Relaxed structures: Zr2O

In Zr2O, every Zr atom was replaced by Ti or Hf. Each began in the structure of Zr2O, and the atoms and the lattice relaxed within its symmetry.

Zr2O (Pnnm), relaxed in optB86b-vdW (VASP):
{"group": "Pnnm", "cell": {"a": 5.152, "b": 5.716, "c": 3.202}, "sites": [["O", "2a", 0, 0, 0], ["Zr", "4g", 0.2398, 0.3381, 0]]}

Zr2O (Pnnm), relaxed in SCAN+rVV10 (VASP):
{"group": "Pnnm", "cell": {"a": 5.148, "b": 5.722, "c": 3.208}, "sites": [["O", "2a", 0, 0, 0], ["Zr", "4g", 0.2405, 0.3374, 0]]}

Zr2O (Pnnm), relaxed in r2SCAN+SOC (our DFT code):
{"group": "Pnnm", "cell": {"a": 5.162, "b": 5.74, "c": 3.216}, "sites": [["O", "2a", 0, 0, 0], ["Zr", "4g", 0.2412, 0.3379, 0]]}

Zr2O (Pnnm), relaxed in HSE12s (our DFT code):
{"group": "Pnnm", "cell": {"a": 5.144, "b": 5.711, "c": 3.199}, "sites": [["O", "2a", 0, 0, 0], ["Zr", "4g", 0.2429, 0.3385, 0]]}

Ti2O (Pnnm), relaxed in r2SCAN (our DFT code):
{"group": "Pnnm", "cell": {"a": 4.724, "b": 5.26, "c": 2.908}, "sites": [["O", "2a", 0, 0, 0], ["Ti", "4g", 0.2379, 0.339, 0]]}

Ti2O (Pnnm), relaxed in PBEsol (our DFT code):
{"group": "Pnnm", "cell": {"a": 4.693, "b": 5.208, "c": 2.893}, "sites": [["O", "2a", 0, 0, 0], ["Ti", "4g", 0.2392, 0.3386, 0]]}

Ti2O (Pnnm), relaxed in optB86b-vdW (VASP):
{"group": "Pnnm", "cell": {"a": 4.72, "b": 5.251, "c": 2.906}, "sites": [["O", "2a", 0, 0, 0], ["Ti", "4g", 0.2372, 0.3389, 0]]}

Ti2O (Pnnm), relaxed in SCAN+rVV10 (VASP):
{"group": "Pnnm", "cell": {"a": 4.713, "b": 5.265, "c": 2.911}, "sites": [["O", "2a", 0, 0, 0], ["Ti", "4g", 0.2378, 0.3398, 0]]}

Ti2O (Pnnm), relaxed in r2SCAN+SOC (our DFT code):
{"group": "Pnnm", "cell": {"a": 4.724, "b": 5.261, "c": 2.907}, "sites": [["O", "2a", 0, 0, 0], ["Ti", "4g", 0.2377, 0.3391, 0]]}

Ti2O (Pnnm), relaxed in HSE06 (our DFT code):
{"group": "Pnnm", "cell": {"a": 4.697, "b": 5.241, "c": 2.889}, "sites": [["O", "2a", 0, 0, 0], ["Ti", "4g", 0.237, 0.3406, 0]]}

Ti2O (Pnnm), relaxed in HSE12s (our DFT code):
{"group": "Pnnm", "cell": {"a": 4.683, "b": 5.23, "c": 2.88}, "sites": [["O", "2a", 0, 0, 0], ["Ti", "4g", 0.2371, 0.3409, 0]]}

Hf2O (Pnnm), relaxed in optB86b-vdW (VASP):
{"group": "Pnnm", "cell": {"a": 5.058, "b": 5.681, "c": 3.151}, "sites": [["Hf", "4g", 0.2358, 0.3401, 0], ["O", "2a", 0, 0, 0]]}

Hf2O (Pnnm), relaxed in SCAN+rVV10 (VASP):
{"group": "Pnnm", "cell": {"a": 5.016, "b": 5.649, "c": 3.13}, "sites": [["Hf", "4g", 0.2349, 0.3402, 0], ["O", "2a", 0, 0, 0]]}

Hf2O (Pnnm), relaxed in r2SCAN+SOC (our DFT code):
{"group": "Pnnm", "cell": {"a": 5.071, "b": 5.702, "c": 3.156}, "sites": [["Hf", "4g", 0.2364, 0.3406, 0], ["O", "2a", 0, 0, 0]]}

Hf2O (Pnnm), relaxed in HSE12s (our DFT code):
{"group": "Pnnm", "cell": {"a": 5.076, "b": 5.709, "c": 3.163}, "sites": [["Hf", "4g", 0.2378, 0.3408, 0], ["O", "2a", 0, 0, 0]]}

Ti2O (Pnnm), held on the lattice of Zr2O, relaxed in r2SCAN (our DFT code):
{"group": "Pnnm", "cell": {"a": 5.163, "b": 5.74, "c": 3.216}, "sites": [["O", "2a", 0, 0, 0], ["Ti", "4g", 0.2337, 0.849, 0.5]]}

Ti2O (Pnnm), held on the lattice of Zr2O, relaxed in PBEsol (our DFT code):
{"group": "Pnnm", "cell": {"a": 5.124, "b": 5.669, "c": 3.188}, "sites": [["O", "2a", 0, 0, 0], ["Ti", "4g", 0.2298, 0.8493, 0.5]]}

Ti2O (Pnnm), held on the lattice of Zr2O, relaxed in optB86b-vdW (VASP):
{"group": "Pnnm", "cell": {"a": 5.152, "b": 5.716, "c": 3.202}, "sites": [["O", "2a", 0, 0, 0], ["Ti", "4g", 0.2344, 0.8479, 0.5]]}

Ti2O (Pnnm), held on the lattice of Zr2O, relaxed in SCAN+rVV10 (VASP):
{"group": "Pnnm", "cell": {"a": 5.146, "b": 5.721, "c": 3.209}, "sites": [["O", "2a", 0, 0, 0], ["Ti", "4g", 0.234, 0.8488, 0.5]]}

Ti2O (Pnnm), held on the lattice of Zr2O, relaxed in r2SCAN+SOC (our DFT code):
{"group": "Pnnm", "cell": {"a": 5.163, "b": 5.74, "c": 3.216}, "sites": [["O", "2a", 0, 0, 0], ["Ti", "4g", 0.2339, 0.8494, 0.5]]}

Ti2O (Pnnm), held on the lattice of Zr2O, relaxed in HSE06 (our DFT code):
{"group": "Pnnm", "cell": {"a": 5.149, "b": 5.721, "c": 3.201}, "sites": [["O", "2a", 0, 0, 0], ["Ti", "4g", 0.2342, 0.852, 0.5]]}

Ti2O (Pnnm), held on the lattice of Zr2O, relaxed in HSE12s (our DFT code):
{"group": "Pnnm", "cell": {"a": 5.143, "b": 5.709, "c": 3.201}, "sites": [["O", "2a", 0, 0, 0], ["Ti", "4g", 0.2341, 0.8529, 0.5]]}
